Relaxed structures: USeTe

One point defect at a time was put into USeTe: Se vacancy; U vacancy. The perfect cell has 24 atoms. In each cell the atoms and the lattice relaxed.

A neutral U vacancy in USeTe (Pnma), 24-atom cell, spin-polarized, relaxed in PBEsol:
23
Lattice="0 -8.2994 0 7.6413 -4.1497 -0.0068 -0.008 4.1497 9.0275" pbc="T T T"
Se 1.022 -3.112 0.556
Se 1.156 -7.262 0.661
U 5.991 -3.112 1.15
Te 3.609 -9.344 1.45
Te 3.609 -5.18 1.45
Te 7.428 -9.38 3.062
Te 7.428 -5.144 3.062
U 2.075 -3.112 3.176
U 2.201 -7.262 3.367
Se 4.957 -7.262 3.948
Se 4.934 -3.112 3.874
Se 2.689 -5.114 5.135
Se 2.689 -1.111 5.135
U 5.497 -5.193 5.74
U 5.497 -1.032 5.74
Te 0.241 -3.112 5.915
Te 0.229 1.037 5.954
Te 3.992 -3.112 7.55
Te 4.023 1.037 7.602
U 1.663 -5.188 7.864
U 1.663 -1.036 7.864
Se 6.516 -5.197 8.41
Se 6.516 -1.028 8.41
